Relaxed structures: Si2GeSn

Biaxial strain was applied to Si2GeSn in the (11-20) plane. Positive strain is tensile. Indices refer to the conventional cell of the ordered crystal (P3m1). The atoms and the rest of the lattice relaxed, so that the only stress is the imposed one.

Si2GeSn (P3m1), unstable to distortion according to a learned potential, relaxed in r2SCAN (VASP):
{"group": "P3m1", "cell": {"a": 4.034, "c": 13.561}, "sites": [["Ge", "1a", 0, 0, 0.5958], ["Ge", "1c", "2/3", "1/3", 0.83], ["Si", "1a", 0, 0, 0.4182], ["Si", "1a", 0, 0, 0.8858], ["Si", "1b", "1/3", "2/3", 0.3675], ["Si", "1c", "2/3", "1/3", 0.651], ["Sn", "1a", 0, 0, 0.0754], ["Sn", "1b", "1/3", "2/3", 0.1764]]}

Si2GeSn (P3m1), unstable to distortion according to a learned potential, relaxed in PBEsol (GPAW):
{"group": "P3m1", "cell": {"a": 4.022, "c": 13.557}, "sites": [["Ge", "1a", 0, 0, 0.5959], ["Ge", "1c", "2/3", "1/3", 0.8297], ["Si", "1a", 0, 0, 0.4179], ["Si", "1a", 0, 0, 0.8851], ["Si", "1b", "1/3", "2/3", 0.3685], ["Si", "1c", "2/3", "1/3", 0.6506], ["Sn", "1a", 0, 0, 0.0745], ["Sn", "1b", "1/3", "2/3", 0.1777]]}

Si2GeSn (P3m1), +0.8% biaxial strain in the (11-20) plane, relaxed in r2SCAN (VASP):
{"group": "Cm", "cell": {"a": 7.044, "b": 4.01, "c": 13.663, "beta": 90.0}, "sites": [["Ge", "2a", 0.0002, 0, 0.4044], ["Ge", "2a", 0.332, 0, 0.1702], ["Si", "2a", 0, 0, 0.1141], ["Si", "2a", 0.0002, 0, 0.5816], ["Si", "2a", 0.1681, 0.5, 0.6328], ["Si", "2a", 0.332, 0, 0.3487], ["Sn", "2a", 0.1685, 0.5, 0.8235], ["Sn", "2a", 0.499, 0.5, 0.9248]]}

Si2GeSn (P3m1), +0.8% biaxial strain in the (11-20) plane, relaxed in PBEsol (GPAW):
{"group": "Cm", "cell": {"a": 7.023, "b": 3.994, "c": 13.666, "beta": 90.0}, "sites": [["Ge", "2a", 0.0002, 0, 0.4043], ["Ge", "2a", 0.3317, 0, 0.1705], ["Si", "2a", 0.0003, 0, 0.5817], ["Si", "2a", 0.1686, 0.5, 0.6319], ["Si", "2a", 0.3318, 0, 0.349], ["Si", "2a", 0.5, 0.5, 0.1146], ["Sn", "2a", 0.1688, 0.5, 0.8222], ["Sn", "2a", 0.4987, 0.5, 0.9257]]}

Si2GeSn (P3m1), +1.6% biaxial strain in the (11-20) plane, relaxed in r2SCAN (VASP):
{"group": "Cm", "cell": {"a": 7.1, "b": 3.988, "c": 13.771, "beta": 90.0}, "sites": [["Ge", "2a", 0.0003, 0, 0.4045], ["Ge", "2a", 0.3305, 0, 0.1704], ["Si", "2a", 0.0007, 0, 0.5813], ["Si", "2a", 0.1696, 0.5, 0.6329], ["Si", "2a", 0.3311, 0, 0.3485], ["Si", "2a", 0.4998, 0.5, 0.114], ["Sn", "2a", 0.1701, 0.5, 0.8234], ["Sn", "2a", 0.4979, 0.5, 0.925]]}

Si2GeSn (P3m1), +1.6% biaxial strain in the (11-20) plane, relaxed in PBEsol (GPAW):
{"group": "Cm", "cell": {"a": 7.079, "b": 3.969, "c": 13.774, "beta": 90.0}, "sites": [["Ge", "2a", 0.0003, 0, 0.4045], ["Ge", "2a", 0.3302, 0, 0.1708], ["Si", "2a", 0.0007, 0, 0.5814], ["Si", "2a", 0.1702, 0.5, 0.6322], ["Si", "2a", 0.3306, 0, 0.3487], ["Si", "2a", 0.4998, 0.5, 0.1145], ["Sn", "2a", 0.1707, 0.5, 0.822], ["Sn", "2a", 0.4975, 0.5, 0.9259]]}

Si2GeSn (P3m1), +2.4% biaxial strain in the (11-20) plane, relaxed in r2SCAN (VASP):
{"group": "Cm", "cell": {"a": 7.156, "b": 3.971, "c": 13.88, "beta": 90.0}, "sites": [["Ge", "2a", 0.0003, 0, 0.4046], ["Ge", "2a", 0.3296, 0, 0.1706], ["Si", "2a", 0.0011, 0, 0.581], ["Si", "2a", 0.1707, 0.5, 0.6331], ["Si", "2a", 0.3303, 0, 0.3483], ["Si", "2a", 0.4996, 0.5, 0.114], ["Sn", "2a", 0.1715, 0.5, 0.8234], ["Sn", "2a", 0.4969, 0.5, 0.9252]]}

Si2GeSn (P3m1), +2.4% biaxial strain in the (11-20) plane, relaxed in PBEsol (GPAW):
{"group": "Cm", "cell": {"a": 7.134, "b": 3.949, "c": 13.883, "beta": 90.0}, "sites": [["Ge", "2a", 0.0005, 0, 0.4047], ["Ge", "2a", 0.3291, 0, 0.171], ["Si", "2a", 0.001, 0, 0.5811], ["Si", "2a", 0.1714, 0.5, 0.6323], ["Si", "2a", 0.3298, 0, 0.3485], ["Si", "2a", 0.4998, 0.5, 0.1145], ["Sn", "2a", 0.1721, 0.5, 0.8219], ["Sn", "2a", 0.4965, 0.5, 0.9262]]}

Si2GeSn (P3m1), +2.4% biaxial strain in the (11-20) plane, other dimensions held, relaxed in r2SCAN (VASP):
{"group": "Cm", "cell": {"a": 7.156, "b": 4.034, "c": 13.88, "beta": 90.0}, "sites": [["Ge", "2a", 0, 0, 0.4046], ["Ge", "2a", 0.3309, 0, 0.1701], ["Si", "2a", 0.0006, 0, 0.5813], ["Si", "2a", 0.1691, 0.5, 0.6334], ["Si", "2a", 0.3313, 0, 0.3483], ["Si", "2a", 0.4997, 0.5, 0.1136], ["Sn", "2a", 0.1698, 0.5, 0.8242], ["Sn", "2a", 0.4986, 0.5, 0.9243]]}

Si2GeSn (P3m1), +2.4% biaxial strain in the (11-20) plane, other dimensions held, relaxed in PBEsol (GPAW):
{"group": "Cm", "cell": {"a": 7.134, "b": 4.022, "c": 13.883, "beta": 90.0}, "sites": [["Ge", "2a", 0.0003, 0, 0.4046], ["Ge", "2a", 0.3308, 0, 0.1704], ["Si", "2a", 0.0008, 0, 0.5814], ["Si", "2a", 0.1695, 0.5, 0.6327], ["Si", "2a", 0.3313, 0, 0.3486], ["Si", "2a", 0.4998, 0.5, 0.114], ["Sn", "2a", 0.1697, 0.5, 0.8231], ["Sn", "2a", 0.4979, 0.5, 0.9252]]}
